Ti3Ag2Al (P4/mmm)

Ti3Ag2Al was built from Ti3Cu2Al (P4/mmm) by replacing Cu by Ag.

Structure relaxed by r2SCAN in our DFT code. Relaxed separately: the hybrid HSE06 (our DFT code), PBEsol (our DFT code) and the machine-learned potential PET-OMat-S.

Computing times, on virtual CPUs of a shared AMD EPYC server
Method | k-points | One run
r2SCAN (our DFT code) | 13×13×3 | 38 s on 1 CPU
PBEsol (our DFT code) | 13×13×3 | 22 s on 1 CPU
TM (VASP) | 13×13×3 | not given
r2SCAN+rVV10 (our DFT code) | 13×13×3 | 25 s on 1 CPU
HSE06 (our DFT code) | 11×11×3 | 31 s on 4 CPUs
PET-OMat-S | n/a | under 1 s on 1 CPU
One run is the wall time to compute the 6-atom cell from scratch, at fixed geometry with those k-points, plus any analysis of its bands, orbitals and charges, which differs between methods.

HSE06 tends to make a metal's bands too wide and its moments too large, so a GGA is often nearer to measurement. The density of states is a broadened average over interpolated bands, and can be 20% or more from the value at the Fermi level itself.

The crystal is tetragonal (P4/mmm). Its primitive cell in fractional coordinates:
a, b, c = 2.838, 2.838, 12.305 Å; α, β, γ = 90°, 90°, 90°
Al 0.5 0.5 0.5
Ti 0 0 0
Ti 0 0 0.3414
Ti 0 0 0.6586
Ag 0.5 0.5 0.1692
Ag 0.5 0.5 0.8308

At 0 K, PBEsol finds no imaginary vibration at the zone centre, though HSE06 finds almost no stiffness against one strain.

Property | Method and value
Formation energy (eV/atom) | r2SCAN gives −0.092, HSE06 gives −0.029, PBEsol gives −0.128, PET-OMat-S gives −0.104
Volume per atom (Å³) | r2SCAN gives 16.52, HSE06 gives 16.61, PBEsol gives 16.10, PET-OMat-S gives 16.83
Bulk modulus (GPa) | r2SCAN gives 121, PBEsol gives 126, PET-OMat-S gives 105
Density of states at E_F (states/eV per atom) | r2SCAN gives 1.09, HSE06 gives 0.86, PBEsol gives 1.11
Shear modulus (GPa) | r2SCAN gives 46, PBEsol gives 51, PET-OMat-S gives 44
Debye temperature from elasticity (K) | r2SCAN gives 348, PBEsol gives 365, PET-OMat-S gives 342
Highest phonon at Γ (cm⁻¹) | HSE06 gives 318, PBEsol gives 326, PET-OMat-S gives 318

It has no band gap in r2SCAN, and the states at the Fermi level are mainly Ti d. It has none in HSE06 either. The force field EAM disagrees on the shear modulus, giving 26 GPa.